Relaxed structures from a DFT study of Co on Al's site in AlAs (F-43m)

They can include metastable forms and reference structures, such as a clean host or a free molecule. Learned potentials proposed many of the starting structures, and made any amorphous part.

A periodic cell (Al26As27Co, atomic moments summing to 1.9 μB), relaxed in r2SCAN:
54
Lattice="-8.5181 0 8.5181 0 8.5181 8.5181 -8.5181 8.5181 0" pbc="T T T"
Al -5.683 5.674 0.017
Al -2.806 0.033 2.809
Al -5.672 2.827 2.845
Al -8.502 5.672 2.84
Al -2.843 5.681 2.84
As -4.26 4.254 4.258
As -7.091 7.1 4.257
As -9.919 9.944 4.255
Al -5.713 0.032 5.708
Al -8.538 2.839 5.703
Al -2.848 2.826 5.672
Al -11.355 5.692 5.683
Al -5.676 5.681 5.677
Al -0.017 5.674 5.679
Al -8.508 8.515 5.677
As -7.1 4.268 7.099
As -9.936 7.111 7.101
As -4.254 7.101 7.089
As -12.785 9.942 7.116
As -7.092 9.942 7.094
As -9.945 12.754 7.089
Al -11.329 2.837 8.5
Al -5.703 2.841 8.534
Al -8.518 5.686 8.519
Al -2.833 5.676 8.499
Al -11.362 8.514 8.527
Al -5.673 8.514 8.509
Al -8.518 11.348 8.518
Co -8.512 17.016 8.523
As -9.936 4.268 9.938
As -12.783 7.101 9.946
As -7.099 7.111 9.935
As -15.668 9.884 9.891
As -9.944 9.942 9.942
As -4.252 9.943 9.92
As -12.779 12.787 9.944
As -7.093 12.755 9.945
As -9.876 15.615 9.883
Al -8.498 2.843 11.337
Al -14.21 8.544 11.348
Al -5.679 5.695 11.355
Al -8.528 8.514 11.36
Al -11.361 11.364 11.364
As -9.946 7.099 12.779
As -12.775 9.944 12.779
As -7.117 9.944 12.78
As -15.607 12.787 12.775
As -9.944 12.786 12.782
As -12.775 15.634 12.778
Al -11.339 8.544 14.211
Al -14.189 11.364 14.194
As -12.772 12.785 15.612
As -9.88 9.879 15.669
As -15.677 15.614 15.673

A periodic cell (Al26As27Co, atomic moments summing to 3.2 μB), relaxed in r2SCAN:
54
Lattice="-8.5181 0 8.5181 0 8.5181 8.5181 -8.5181 8.5181 0" pbc="T T T"
Al -5.681 5.686 0.007
Al -2.844 0.011 2.843
Al -5.679 2.849 2.84
Al -8.513 5.684 2.839
Al -2.84 5.682 2.841
As -4.26 4.266 4.258
As -7.099 7.106 4.262
As -9.935 9.944 4.261
Al -5.674 0.011 5.674
Al -8.517 2.835 5.694
Al -2.84 2.848 5.677
Al -11.353 5.678 5.684
Al -5.679 5.682 5.675
Al -0.007 5.684 5.679
Al -8.517 8.52 5.681
Al -5.674 11.353 5.679
As -7.101 4.271 7.1
As -9.937 7.106 7.099
As -4.266 7.103 7.098
As -12.774 9.944 7.1
As -7.097 9.94 7.098
As -9.935 12.776 7.101
Al -11.339 2.832 8.522
Al -5.694 2.833 8.513
Al -8.517 5.688 8.518
Al -2.838 5.686 8.509
Al -11.357 8.52 8.518
Al -5.679 8.52 8.518
Al -8.518 11.352 8.518
Co -8.514 17.003 8.521
As -9.934 4.271 9.937
As -12.771 7.104 9.938
As -7.098 7.106 9.938
As -15.654 9.879 9.902
As -9.939 9.94 9.938
As -4.262 9.944 9.936
As -12.779 12.776 9.94
As -7.101 12.777 9.935
As -9.926 15.65 9.926
Al -8.52 2.835 11.344
Al -5.682 5.679 11.353
Al -14.197 8.523 11.354
Al -8.518 8.52 11.357
Al -11.359 11.353 11.361
As -9.938 7.106 12.774
As -12.775 9.94 12.779
As -7.101 9.944 12.776
As -15.61 12.776 12.776
As -9.941 12.776 12.78
As -12.776 15.608 12.778
Al -11.352 8.523 14.205
As -12.772 12.775 15.617
As -15.63 15.65 15.626
As -9.891 9.873 15.66

A periodic cell (Al26As27Co, charge +2, atomic moments summing to 3.1 μB), relaxed in r2SCAN:
54
Lattice="-8.5181 0 8.5181 0 8.5181 8.5181 -8.5181 8.5181 0" pbc="T T T"
Al -5.674 5.671 0.03
Co -8.512 8.517 0.006
Al -2.827 0.036 2.83
Al -5.674 2.845 2.849
Al -8.502 5.685 2.832
As -4.258 4.253 4.26
As -7.099 7.092 4.257
As -9.926 9.934 4.257
Al -5.691 0.034 5.688
Al -8.518 2.849 5.692
Al -2.843 2.842 5.67
Al -11.355 5.691 5.684
Al -5.678 5.689 5.674
Al -0.018 5.684 5.685
Al -8.515 8.527 5.681
As -7.104 4.266 7.097
As -9.939 7.098 7.099
As -4.26 7.094 7.092
As -12.781 9.935 7.106
As -7.094 9.929 7.097
As -9.938 12.75 7.092
Al -11.343 2.857 8.526
Al -5.689 2.857 8.509
Al -8.517 5.7 8.519
Al -2.844 5.67 8.484
Al -11.361 8.527 8.521
Al -5.674 8.529 8.515
Al -8.518 11.356 8.518
As -9.932 4.267 9.94
As -12.776 7.092 9.943
As -7.096 7.1 9.937
As -15.647 9.873 9.885
As -9.942 9.929 9.939
As -4.255 9.937 9.931
As -12.779 12.774 9.942
As -7.098 12.751 9.943
As -9.912 15.632 9.871
Al -8.52 2.85 11.347
Al -11.359 5.69 11.363
Al -5.68 5.691 11.352
Al -14.199 8.531 11.36
Al -8.52 8.529 11.356
Al -11.36 11.367 11.358
As -9.937 7.094 12.778
As -12.775 9.936 12.779
As -7.109 9.936 12.78
As -15.609 12.777 12.779
As -9.943 12.776 12.776
As -12.776 15.61 12.777
Al -11.351 8.532 14.198
Al -14.193 11.367 14.198
As -12.773 12.773 15.613
As -9.899 9.864 15.681
As -15.646 15.631 15.681

A periodic cell (Al26As27Co, charge -2, atomic moments summing to 1.8 μB), relaxed in r2SCAN:
54
Lattice="-8.5181 0 8.5181 0 8.5181 8.5181 -8.5181 8.5181 0" pbc="T T T"
As -4.259 4.257 4.26
As -7.096 7.096 4.253
As -9.94 9.938 4.255
Al -5.686 5.676 5.688
Al -8.515 8.514 5.67
Al -11.349 11.354 5.686
As -7.096 4.234 7.099
As -9.936 7.093 7.101
As -4.25 7.094 7.1
As -12.782 9.938 7.095
As -7.096 9.942 7.099
As -9.938 12.793 7.097
Co -8.535 0.093 8.503
Al -8.517 5.653 8.518
Al -11.368 8.515 8.521
Al -5.667 8.514 8.517
Al -8.516 11.376 8.52
Al -14.214 11.319 8.567
Al -11.315 14.236 8.569
As -9.935 4.236 9.94
As -12.783 7.095 9.941
As -7.099 7.093 9.937
As -15.645 9.884 9.91
As -9.938 9.942 9.939
As -4.251 9.936 9.943
As -12.773 12.782 9.934
As -7.096 12.795 9.941
As -9.863 15.69 9.871
Al -14.22 8.555 11.335
Al -16.987 11.319 11.34
Al -8.566 14.237 11.321
Al -11.321 16.987 11.326
Al -11.349 5.675 11.351
Al -8.518 8.515 11.368
Al -11.368 11.36 11.372
Al -5.684 11.353 11.351
Al -14.188 14.184 11.365
As -9.935 7.094 12.785
As -12.776 9.923 12.778
As -7.093 9.937 12.784
As -15.619 12.781 12.78
As -9.933 12.783 12.774
As -12.777 15.619 12.778
Al -11.336 8.55 14.216
Al -8.561 11.325 14.21
Al -14.182 11.361 14.187
Al -16.983 14.236 14.238
Al -11.364 14.183 14.191
Al -14.23 16.987 14.233
As -9.926 9.906 15.627
As -12.78 12.784 15.622
As -15.685 15.691 15.691
Al -11.343 11.327 16.994
Al -14.234 14.238 16.989

A periodic cell (Al26As27Co, charge -4), relaxed in r2SCAN:
54
Lattice="-8.5181 0 8.5181 0 8.5181 8.5181 -8.5181 8.5181 0" pbc="T T T"
Co -8.507 8.517 0.01
Al -5.681 2.854 2.834
As -7.094 7.111 4.245
As -4.252 4.281 4.267
As -9.935 9.953 4.257
Al -5.686 5.702 5.704
Al -8.508 8.525 5.668
Al -11.339 11.375 5.699
As -7.09 4.238 7.103
As -9.935 7.099 7.101
As -4.229 7.113 7.112
As -12.784 9.952 7.098
As -7.083 9.964 7.098
As -9.93 12.824 7.107
Al -8.513 5.653 8.523
Al -11.37 8.525 8.525
Al -5.653 8.528 8.525
Al -8.51 11.398 8.527
Al -14.248 11.295 8.611
Al -11.292 14.264 8.607
As -15.724 9.818 9.833
As -9.931 4.238 9.947
As -12.79 7.111 9.941
As -7.094 7.102 9.944
As -12.783 12.79 9.933
As -7.089 12.822 9.945
As -9.828 15.736 9.852
As -4.234 9.95 9.952
As -9.941 9.964 9.952
Al -14.252 8.612 11.302
Al -16.943 11.294 11.308
Al -8.587 14.264 11.309
Al -11.3 16.976 11.325
Al -11.333 5.7 11.35
Al -8.513 8.529 11.383
Al -11.377 11.38 11.395
Al -14.184 14.182 11.372
As -9.925 7.113 12.806
As -12.769 9.921 12.785
As -7.085 9.952 12.798
As -15.62 12.788 12.772
As -9.916 12.785 12.795
As -12.772 15.621 12.781
Al -14.16 11.379 14.178
Al -11.36 14.174 14.193
Al -14.235 16.976 14.247
Al -11.284 8.617 14.271
Al -8.6 11.29 14.265
Al -16.949 14.264 14.261
As -12.758 12.784 15.64
As -9.804 9.811 15.745
As -15.705 15.735 15.722
Al -11.286 11.29 16.955
Al -14.245 14.263 16.965

A periodic cell (Al26As27Co, charge -3, atomic moments summing to 1.7 μB), relaxed in r2SCAN:
54
Lattice="-8.5181 0 8.5181 0 8.5181 8.5181 -8.5181 8.5181 0" pbc="T T T"
As -7.087 7.095 4.237
As -9.939 9.94 4.242
As -4.255 4.26 4.26
Al -5.686 5.675 5.683
Al -8.513 8.506 5.654
Al -11.336 11.349 5.685
As -7.093 4.24 7.093
As -9.936 7.102 7.093
As -4.237 7.09 7.093
As -12.78 9.936 7.098
As -7.087 9.943 7.084
As -9.934 12.802 7.098
Co -8.541 0.093 8.496
Al -8.518 5.659 8.516
Al -11.357 8.504 8.529
Al -5.654 8.508 8.509
Al -8.52 11.36 8.513
Al -14.218 11.317 8.566
Al -11.308 14.227 8.574
As -9.928 4.244 9.938
As -12.785 7.092 9.948
As -7.086 7.101 9.931
As -15.636 9.887 9.909
As -4.241 9.939 9.943
As -9.94 9.952 9.943
As -12.763 12.77 9.93
As -7.095 12.794 9.931
As -9.858 15.676 9.871
Al -14.218 8.551 11.334
Al -16.984 11.316 11.33
Al -5.685 11.348 11.348
Al -8.567 14.227 11.319
Al -11.309 16.974 11.318
Al -11.332 5.674 11.351
Al -8.528 8.505 11.365
Al -11.359 11.35 11.384
Al -14.179 14.176 11.359
As -9.936 7.1 12.793
As -12.774 9.914 12.779
As -7.091 9.93 12.78
As -15.618 12.783 12.772
As -9.921 12.784 12.773
As -12.775 15.626 12.779
Al -11.326 8.548 14.211
Al -8.561 11.324 14.204
Al -14.175 11.351 14.172
Al -16.984 14.23 14.231
Al -11.354 14.175 14.186
Al -14.233 16.977 14.237
As -9.929 9.922 15.613
As -12.778 12.779 15.624
As -15.68 15.675 15.69
Al -11.325 11.329 16.992
Al -14.23 14.228 16.989

A periodic cell (Al26As27Co, charge -1, atomic moments summing to 2.5 μB), relaxed in r2SCAN:
54
Lattice="-8.5181 0 8.5181 0 8.5181 8.5181 -8.5181 8.5181 0" pbc="T T T"
As -4.259 4.264 4.259
As -7.099 7.104 4.255
As -9.939 9.945 4.254
Al -5.68 5.686 5.679
Al -8.519 8.52 5.672
Al -11.355 11.359 5.68
As -7.095 4.26 7.096
As -9.936 7.101 7.1
As -4.256 7.103 7.099
As -12.781 9.945 7.096
As -7.098 9.941 7.099
As -9.938 12.784 7.097
Al -8.517 5.67 8.519
Al -11.364 8.52 8.517
Al -5.671 8.52 8.52
Al -14.217 11.339 8.539
Al -8.518 11.364 8.518
Al -11.344 14.212 8.538
Co -8.515 17.011 8.521
As -9.94 4.26 9.941
As -12.78 7.104 9.937
As -7.099 7.101 9.937
As -15.655 9.904 9.899
As -9.938 9.941 9.938
As -4.254 9.944 9.941
As -12.779 12.777 9.936
As -7.098 12.785 9.939
As -9.913 15.645 9.914
Al -14.216 8.546 11.338
Al -17.014 11.34 11.337
Al -8.54 14.212 11.345
Al -11.343 17.021 11.344
Al -11.356 5.686 11.356
Al -8.516 8.52 11.365
Al -11.362 11.36 11.364
Al -5.681 11.359 11.355
Al -14.195 14.191 11.359
As -9.936 7.103 12.781
As -12.776 9.936 12.778
As -7.096 9.945 12.782
As -15.617 12.777 12.775
As -9.935 12.776 12.782
As -12.777 15.615 12.777
Al -11.336 8.545 14.218
Al -8.54 11.338 14.22
Al -14.189 11.36 14.193
Al -17.015 14.211 14.21
Al -11.358 14.191 14.197
Al -14.209 17.021 14.21
As -12.772 12.776 15.62
As -15.64 15.645 15.641
As -9.895 9.899 15.659
Al -11.335 11.337 17.015
Al -14.209 14.212 17.015

A periodic cell (Al26As27Co, charge +1, atomic moments summing to 1.2 μB), relaxed in r2SCAN:
54
Lattice="-8.5181 0 8.5181 0 8.5181 8.5181 -8.5181 8.5181 0" pbc="T T T"
Al -2.85 0.067 2.844
Al -0.015 2.819 2.833
Al -5.684 2.86 2.834
Al -8.488 5.71 2.847
Al -2.835 5.66 2.834
Al -5.655 8.509 2.864
As -4.26 4.258 4.259
As -7.085 7.107 4.283
As -9.931 9.941 4.281
Al -5.676 0.067 5.665
Al -2.836 2.86 5.68
Al -11.353 5.685 5.684
Al -5.685 5.66 5.682
Al -8.511 8.517 5.697
Al -5.687 11.368 5.682
As -7.113 4.237 7.1
As -9.934 7.097 7.102
As -4.285 7.113 7.081
As -12.756 9.941 7.103
As -7.104 9.956 7.1
As -9.935 12.794 7.099
Co -8.52 0.007 8.517
Al -5.688 2.816 8.497
Al -8.521 5.669 8.514
Al -2.843 5.717 8.474
Al -11.34 8.517 8.524
Al -5.699 8.519 8.509
Al -2.838 11.337 8.516
Al -8.517 11.372 8.519
Al -14.193 5.712 8.553
As -9.933 4.238 9.925
As -7.111 7.099 9.925
As -15.655 9.809 9.903
As -4.283 9.945 9.925
As -9.937 9.956 9.931
As -12.778 12.788 9.933
As -7.101 12.796 9.936
As -9.882 15.698 9.89
As -12.752 7.108 9.951
Al -5.693 5.688 11.342
Al -8.527 8.52 11.335
Al -11.356 11.368 11.348
As -9.954 7.112 12.751
As -7.112 9.947 12.752
As -12.782 9.969 12.773
As -15.618 12.789 12.777
As -9.946 12.79 12.767
As -12.781 15.61 12.773
Al -8.557 5.716 14.189
Al -11.38 8.523 14.173
Al -8.526 11.338 14.195
As -12.786 12.79 15.611
As -9.898 9.818 15.652
As -15.666 15.699 15.67

A periodic cell (Al26As27Co, charge +1, atomic moments summing to 2.4 μB), relaxed in r2SCAN:
54
Lattice="-8.5181 0 8.5181 0 8.5181 8.5181 -8.5181 8.5181 0" pbc="T T T"
Al -5.689 5.678 0.016
Co -8.511 8.517 0.006
Al -2.806 0.021 2.81
Al -5.672 2.835 2.846
Al -8.502 5.677 2.834
Al -2.842 5.684 2.841
As -9.924 9.938 4.248
As -4.259 4.251 4.259
As -7.093 7.093 4.257
Al -5.712 0.019 5.709
Al -2.848 2.831 5.672
Al -8.535 2.853 5.698
Al -11.359 5.697 5.679
Al -5.676 5.684 5.676
Al -0.016 5.676 5.684
Al -8.511 8.525 5.674
As -7.103 4.267 7.102
As -9.939 7.109 7.099
As -4.253 7.093 7.092
As -12.792 9.937 7.111
As -7.09 9.936 7.094
As -9.945 12.747 7.089
Al -5.702 2.849 8.533
Al -11.329 2.851 8.502
Al -8.517 5.697 8.519
Al -2.829 5.678 8.5
Al -11.368 8.524 8.524
Al -5.668 8.525 8.512
Al -8.519 11.35 8.517
As -9.932 4.267 9.936
As -12.784 7.092 9.944
As -7.095 7.11 9.938
As -15.665 9.873 9.896
As -9.946 9.935 9.942
As -4.244 9.939 9.925
As -7.093 12.747 9.945
As -12.78 12.782 9.942
As -9.877 15.615 9.88
Al -8.501 2.852 11.341
Al -5.676 5.696 11.358
Al -14.206 8.546 11.351
Al -8.525 8.524 11.362
Al -11.363 11.366 11.361
As -9.943 7.093 12.779
As -12.775 9.938 12.78
As -7.114 9.938 12.788
As -15.606 12.782 12.775
As -9.946 12.781 12.781
As -12.777 15.632 12.777
Al -11.342 8.545 14.208
Al -14.189 11.367 14.194
As -12.772 12.781 15.613
As -9.881 9.866 15.668
As -15.679 15.615 15.674

A periodic cell (Al26As27Co, charge +1, atomic moments summing to 3.7 μB), relaxed in r2SCAN:
54
Lattice="-8.5181 0 8.5181 0 8.5181 8.5181 -8.5181 8.5181 0" pbc="T T T"
Al -5.673 5.678 0.005
Al -2.834 0.002 2.834
Al -5.679 2.85 2.845
As -4.258 4.262 4.259
As -7.103 7.098 4.252
As -9.94 9.936 4.256
Al -5.683 0.001 5.684
Al -8.519 2.833 5.694
Al -2.838 2.846 5.673
Al -5.68 5.693 5.674
Al -8.522 8.53 5.676
As -7.099 4.264 7.093
As -9.94 7.092 7.096
As -4.258 7.099 7.096
As -12.777 9.938 7.091
As -7.097 9.931 7.098
As -9.938 12.77 7.096
Al -11.346 2.842 8.526
Al -5.685 2.842 8.51
Al -8.517 5.686 8.519
Al -2.845 5.676 8.511
Al -11.362 8.531 8.514
Al -5.673 8.53 8.522
Al -8.518 11.363 8.517
Co -8.513 17.017 8.524
As -9.936 4.265 9.944
As -12.777 7.098 9.939
As -7.096 7.094 9.941
As -15.652 9.909 9.876
As -9.939 9.932 9.938
As -4.259 9.939 9.944
As -12.781 12.767 9.936
As -7.099 12.77 9.939
As -9.932 15.637 9.89
Al -8.519 2.832 11.346
Al -14.212 8.54 11.344
Al -8.524 14.21 11.344
Al -11.356 5.693 11.362
Al -8.514 8.532 11.36
Al -11.36 11.364 11.36
Al -14.194 14.194 11.357
As -9.933 7.1 12.783
As -12.775 9.932 12.778
As -7.096 9.937 12.781
As -15.618 12.771 12.777
As -9.935 12.77 12.778
As -12.776 15.609 12.777
Al -11.34 8.54 14.212
Al -14.193 11.363 14.196
Al -17.032 14.209 14.21
Al -11.359 14.194 14.197
As -12.771 12.764 15.62
As -9.892 9.898 15.689
As -15.624 15.637 15.663

A periodic cell (Al63As64Co, atomic moments summing to 1.9 μB), relaxed in r2SCAN:
128
Lattice="-11.3574 0 11.3574 0 11.3574 11.3574 -11.3574 11.3574 0" pbc="T T T"
Al -5.678 5.678 0.001
Al -8.534 8.52 0.013
Al -2.792 0.021 2.794
Al -8.512 5.665 2.846
Al -11.345 8.518 2.83
Al -5.682 8.519 2.839
As -4.257 4.256 4.256
As -7.098 7.095 4.259
As -9.931 9.937 4.256
As -12.759 12.782 4.251
Al -5.679 0.011 5.678
Al -2.836 2.834 5.671
Al -11.356 5.679 5.68
Al -5.68 5.676 5.678
Al -0.003 5.679 5.677
Al -14.192 8.523 5.676
Al -8.518 8.518 5.678
Al -2.841 8.518 5.678
Al -11.35 11.354 5.675
As -7.102 4.256 7.1
As -9.939 7.099 7.099
As -4.261 7.096 7.097
As -12.775 9.942 7.097
As -7.096 9.937 7.096
As -15.616 12.776 7.1
As -9.933 12.779 7.095
As -12.777 15.61 7.093
Al -5.689 2.833 8.522
Al -14.198 5.684 8.517
Al -8.522 5.677 8.521
Al -2.847 5.665 8.511
Al -17.04 8.523 8.524
Al -11.357 8.521 8.517
Al -5.677 8.519 8.518
Al -0.014 8.518 8.527
Al -14.196 11.356 8.52
Al -8.515 11.357 8.515
Al -11.355 14.194 8.515
Al -8.567 0.02 8.562
As -9.943 4.26 9.941
As -12.778 7.105 9.937
As -7.1 7.099 9.937
As -15.62 9.942 9.94
As -9.937 9.942 9.936
As -4.253 9.938 9.93
As -12.778 12.779 9.937
As -7.095 12.779 9.933
As -15.623 15.609 9.938
As -9.935 15.616 9.934
As -12.784 18.433 9.929
As -18.468 12.779 9.956
Al -2.824 8.521 11.342
Al -5.673 11.354 11.348
Co -11.356 0.006 11.358
Al -8.546 2.833 11.38
Al -11.358 5.684 11.357
Al -5.68 5.679 11.354
Al -14.199 8.521 11.358
Al -8.518 8.521 11.356
Al -17.043 11.354 11.366
Al -11.358 11.358 11.357
Al -14.2 14.194 11.36
Al -8.515 14.193 11.354
Al -11.358 17.028 11.357
As -21.338 12.732 12.743
As -12.712 21.292 12.718
As -12.773 4.259 12.773
As -15.617 7.099 12.777
As -9.938 7.105 12.777
As -18.463 9.938 12.784
As -12.779 9.942 12.777
As -7.096 9.942 12.774
As -15.621 12.779 12.781
As -9.939 12.779 12.776
As -4.248 12.78 12.758
As -18.46 15.62 12.779
As -12.782 15.616 12.78
As -7.093 15.609 12.776
As -9.932 18.434 12.784
As -15.612 18.461 12.775
Al -14.194 5.677 14.192
Al -8.517 5.686 14.198
Al -11.359 8.521 14.197
Al -5.675 8.524 14.19
Al -19.894 11.378 14.182
Al -14.201 11.357 14.2
Al -8.521 11.355 14.194
Al -22.692 14.194 14.175
Al -17.042 14.199 14.2
Al -11.361 14.194 14.199
Al -5.67 14.191 14.191
Al -14.198 17.038 14.198
As -12.778 7.099 15.614
As -15.621 9.937 15.618
As -9.941 9.942 15.617
As -18.458 12.776 15.616
As -12.783 12.779 15.619
As -7.101 12.776 15.613
As -21.293 15.622 15.615
As -15.62 15.621 15.619
As -9.94 15.61 15.621
As -18.454 18.468 15.617
As -12.776 18.46 15.614
As -15.595 21.304 15.595
Al -8.524 8.523 17.038
Al -17.036 11.362 17.036
Al -11.367 11.354 17.04
Al -19.872 14.2 17.031
Al -14.201 14.199 17.041
Al -8.523 14.191 17.043
Al -17.036 17.045 17.036
As -12.785 9.937 18.458
As -15.615 12.776 18.457
As -9.958 12.781 18.463
As -18.453 15.621 18.453
As -12.78 15.622 18.457
As -21.297 18.459 18.457
As -15.618 18.467 18.455
As -18.478 21.304 18.477
Al -14.179 11.378 19.89
Al -17.03 14.199 19.872
Al -11.383 14.193 19.898
Al -19.874 17.038 19.874
As -12.735 12.731 21.331
As -15.613 15.62 21.294
As -18.461 18.461 21.297
As -21.361 21.291 21.354
Al -14.169 14.19 22.691

A periodic cell (Al63As64Co, charge +2), relaxed in r2SCAN:
128
Lattice="-11.3574 0 11.3574 0 11.3574 11.3574 -11.3574 11.3574 0" pbc="T T T"
Al -2.832 2.835 0.048
Al -5.678 5.679 0.021
Al -8.518 8.527 0.038
Al -2.846 0.049 2.843
Al -0.047 2.837 2.832
Al -5.69 2.855 2.848
Al -8.513 5.68 2.846
Al -2.85 5.694 2.849
Al -11.322 8.527 2.838
Al -5.673 8.518 2.848
Al -8.529 11.328 2.828
As -4.26 4.264 4.259
As -7.1 7.105 4.258
As -9.943 9.948 4.268
As -12.774 12.776 4.275
Al -5.679 0.029 5.678
Al -8.511 2.855 5.668
Al -2.848 2.855 5.687
Al -11.339 5.679 5.679
Al -5.68 5.687 5.678
Al -0.022 5.68 5.678
Al -14.19 8.521 5.689
Al -8.511 8.517 5.684
Al -2.849 8.518 5.671
Al -11.355 11.359 5.704
Al -5.679 11.351 5.679
Al -8.522 14.192 5.679
As -7.099 4.264 7.097
As -9.94 7.108 7.1
As -4.259 7.105 7.098
As -12.779 9.939 7.104
As -7.104 9.944 7.1
As -15.611 12.78 7.103
As -9.935 12.785 7.103
As -12.778 15.617 7.104
Al -8.514 0.049 8.512
Al -11.312 2.834 8.527
Al -5.669 2.855 8.508
Al -14.189 5.678 8.525
Al -8.51 5.694 8.506
Al -2.846 5.68 8.51
Al -17.025 8.521 8.524
Al -11.356 8.525 8.524
Al -5.687 8.518 8.507
Al -0.039 8.527 8.517
Al -2.829 11.327 8.529
Al -14.191 11.361 8.524
Al -8.524 11.358 8.522
Al -11.359 14.196 8.523
Al -5.678 14.192 8.522
Al -8.521 17.03 8.521
As -9.942 4.279 9.94
As -12.78 7.106 9.934
As -7.103 7.109 9.938
As -15.611 9.939 9.936
As -9.94 9.944 9.939
As -4.273 9.949 9.94
As -18.438 12.776 9.94
As -12.777 12.781 9.938
As -7.105 12.786 9.933
As -15.61 15.617 9.936
As -9.936 15.617 9.935
As -12.772 18.45 9.943
Al -8.525 2.838 11.308
Al -5.679 5.68 11.334
Al -2.842 8.527 11.316
Al -11.358 5.708 11.357
Al -14.191 8.525 11.359
Al -8.525 8.526 11.355
Al -17.011 11.359 11.36
Al -11.358 11.362 11.357
Al -5.706 11.36 11.355
Al -14.192 14.195 11.356
Al -8.524 14.196 11.358
Al -11.358 17.018 11.357
Co -11.355 22.689 11.36
As -21.402 12.686 12.667
As -12.703 21.391 12.696
As -12.774 4.279 12.774
As -15.613 7.109 12.776
As -9.936 7.107 12.779
As -18.445 9.948 12.773
As -12.776 9.944 12.775
As -7.105 9.939 12.778
As -15.612 12.785 12.78
As -9.94 12.781 12.775
As -4.278 12.776 12.774
As -18.471 15.603 12.776
As -12.78 15.617 12.779
As -7.106 15.618 12.777
As -15.607 18.468 12.781
As -9.944 18.451 12.771
Al -8.526 5.681 14.189
Al -11.36 8.526 14.19
Al -5.69 8.522 14.19
Al -14.192 11.359 14.192
Al -8.525 11.361 14.19
Al -17.035 14.192 14.193
Al -11.357 14.196 14.192
Al -14.194 17.03 14.194
As -12.776 7.109 15.613
As -15.613 9.944 15.612
As -9.937 9.939 15.61
As -18.473 12.779 15.599
As -12.782 12.786 15.611
As -7.105 12.779 15.611
As -21.296 15.603 15.601
As -15.62 15.616 15.62
As -9.938 15.617 15.609
As -18.459 18.453 15.614
As -12.781 18.468 15.605
As -15.608 21.288 15.608
Al -8.525 8.522 17.026
Al -11.36 11.36 17.01
Al -14.193 14.192 17.038
Al -17.037 17.038 17.036
As -12.774 9.949 18.444
As -9.942 12.776 18.438
As -15.6 12.778 18.473
As -18.453 15.616 18.453
As -12.775 15.601 18.472
As -21.291 18.468 18.466
As -15.614 18.451 18.458
As -18.464 21.288 18.464
As -15.601 15.601 21.297
As -18.467 18.468 21.291
As -12.667 12.68 21.408
As -21.373 21.391 21.372

A periodic cell (Al63As64Co, charge -2, atomic moments summing to 1.9 μB), relaxed in r2SCAN:
128
Lattice="-11.3574 0 11.3574 0 11.3574 11.3574 -11.3574 11.3574 0" pbc="T T T"
As -9.938 9.939 4.245
As -12.781 12.777 4.244
As -4.258 4.26 4.258
As -7.1 7.103 4.257
Al -5.679 5.682 5.679
Al -8.53 8.53 5.67
Al -11.357 11.358 5.655
Al -14.186 14.189 5.669
As -7.1 4.26 7.099
As -9.937 7.095 7.096
As -4.257 7.103 7.1
As -12.776 9.941 7.094
As -7.094 9.939 7.095
As -15.619 12.781 7.096
As -9.94 12.778 7.094
As -12.777 15.624 7.096
Al -8.531 5.665 8.531
Al -11.36 8.513 8.514
Al -5.669 8.53 8.53
Al -14.2 11.355 8.515
Al -8.514 11.361 8.513
Al -17.046 14.189 8.529
Al -11.353 14.204 8.515
Al -14.184 17.051 8.531
As -9.938 4.236 9.94
As -12.775 7.094 9.94
As -7.096 7.095 9.937
As -15.621 9.941 9.939
As -9.937 9.938 9.937
As -4.244 9.938 9.941
As -18.471 12.777 9.934
As -12.778 12.781 9.937
As -7.095 12.778 9.94
As -15.619 15.624 9.937
As -9.94 15.627 9.94
As -12.777 18.481 9.938
Co -11.387 0.103 11.33
Al -11.358 5.651 11.357
Al -14.201 8.514 11.355
Al -8.515 8.513 11.36
Al -17.06 11.358 11.358
Al -11.357 11.358 11.357
Al -5.656 11.358 11.357
Al -19.906 14.154 11.405
Al -14.2 14.204 11.361
Al -8.515 14.204 11.354
Al -17.034 17.04 11.373
Al -11.357 17.068 11.358
Al -14.148 19.925 11.409
As -12.7 21.364 12.71
As -12.775 4.236 12.777
As -15.618 7.095 12.778
As -9.941 7.093 12.774
As -18.47 9.939 12.777
As -12.778 9.938 12.778
As -7.095 9.94 12.775
As -21.319 12.724 12.755
As -15.621 12.778 12.775
As -9.937 12.781 12.778
As -4.244 12.775 12.782
As -18.457 15.617 12.772
As -12.775 15.627 12.775
As -7.095 15.623 12.777
As -15.612 18.465 12.772
As -9.937 18.48 12.778
Al -14.184 5.665 14.184
Al -17.045 8.53 14.185
Al -11.355 8.513 14.2
Al -19.9 11.395 14.172
Al -14.202 11.361 14.201
Al -8.515 11.355 14.2
Al -22.668 14.154 14.167
Al -17.044 14.198 14.202
Al -11.361 14.204 14.2
Al -5.669 14.188 14.186
Al -19.873 17.027 14.199
Al -14.2 17.048 14.201
Al -8.531 17.05 14.184
Al -17.028 19.873 14.2
Al -11.404 19.923 14.154
Al -14.15 22.661 14.153
As -12.778 7.095 15.618
As -15.62 9.939 15.621
As -9.939 9.94 15.62
As -18.453 12.774 15.62
As -12.775 12.778 15.62
As -7.096 12.78 15.618
As -21.3 15.617 15.615
As -15.614 15.618 15.615
As -9.938 15.624 15.62
As -18.457 18.457 15.616
As -12.773 18.465 15.612
As -15.614 21.302 15.614
Al -14.184 8.53 17.045
Al -17.038 11.376 17.035
Al -19.87 14.198 17.028
Al -14.2 14.198 17.045
Al -8.529 14.188 17.046
Al -22.699 17.04 17.039
Al -17.036 17.035 17.037
Al -11.374 17.042 17.032
Al -19.873 19.873 17.044
Al -14.2 19.872 17.028
Al -17.036 22.705 17.036
Al -11.358 11.359 17.058
As -12.774 9.938 18.471
As -15.622 12.773 18.45
As -9.933 12.775 18.471
As -18.458 15.618 18.458
As -12.772 15.621 18.453
As -21.3 18.465 18.461
As -15.616 18.457 18.457
As -18.459 21.302 18.458
Al -14.18 11.388 19.892
Al -17.027 14.198 19.872
Al -11.396 14.166 19.895
Al -19.872 17.049 19.873
Al -14.199 17.027 19.874
Al -22.663 19.926 19.924
Al -17.044 19.872 19.873
Al -19.92 22.661 19.922
As -12.786 12.764 21.285
As -15.62 15.621 21.301
As -18.461 18.465 21.3
As -21.363 21.365 21.373
Al -14.177 14.166 22.676
Al -17.041 17.042 22.699
Al -19.919 19.924 22.668
